Computed properties of Ru3RhCo2Al6 (Cmmm)

The starting structure is that of RuAl (Pm-3m), with 1/3 of the Ru replaced by Co and 1/6 of the Ru replaced by Rh in one ordered arrangement.

Method
We optimised the atoms and lattice with plane-wave r2SCAN in VASP, keeping the symmetry. We then ran BLYP (Quantum ESPRESSO) on the result. For comparison we relaxed it with PBEsol (GPAW) and the machine-learned potential PET-OMat-S.

Computing times, on virtual CPUs of a shared Intel Xeon server
Method | k-points | One run
r2SCAN (VASP) | 6×6×11 | not given
r2SCAN (GPAW) | 6×6×11 | 7.7 min on 8 CPUs
PBEsol (GPAW) | 6×6×11 | 2.6 min on 8 CPUs
BLYP (Quantum ESPRESSO) | 6×6×11 | not given
r2SCAN+rVV10 (VASP) | 6×6×11 | not given
PET-OMat-S | n/a | under 1 s on 1 CPU
One run is the wall time to compute the 12-atom cell from scratch, at fixed geometry with those k-points, plus any analysis of its bands, orbitals and charges, which differs between methods.

The properties listed below are for a state with no moment on Co. The density of states is a broadened average over interpolated bands, and can be 20% or more from the value at the Fermi level itself.

Structure
The crystal is orthorhombic (Cmmm). Its primitive cell in fractional coordinates:
a, b, c = 9.231, 9.231, 2.964 Å; α, β, γ = 90°, 90°, 143.1°
Al 0 0.5 0
Al 0.8424 0.6705 0
Al 0.6705 0.8424 0
Al 0.5 0 0
Al 0.3295 0.1576 0
Al 0.1576 0.3295 0
Co 0.1678 0.8322 0.5
Co 0.8322 0.1678 0.5
Ru 0 0 0.5
Ru 0.6683 0.3317 0.5
Ru 0.3317 0.6683 0.5
Rh 0.5 0.5 0.5

Stability
At 0 K, PET-OMat-S finds no imaginary vibration in a supercell of 48 atoms.

Properties
Formation energy (eV/atom): r2SCAN gives −0.773, PBEsol gives −0.704, PET-OMat-S gives −0.720
Volume per atom (Å³): r2SCAN gives 12.64, PBEsol gives 12.66, PET-OMat-S gives 12.94
Bulk modulus (GPa): PET-OMat-S gives 188
Density of states within 0.4 eV of E_F (states/eV per atom): r2SCAN gives 0.51, PBEsol gives 0.63, BLYP gives 0.56

It has no band gap in r2SCAN, and the states at the Fermi level are mainly Ru d and Co d.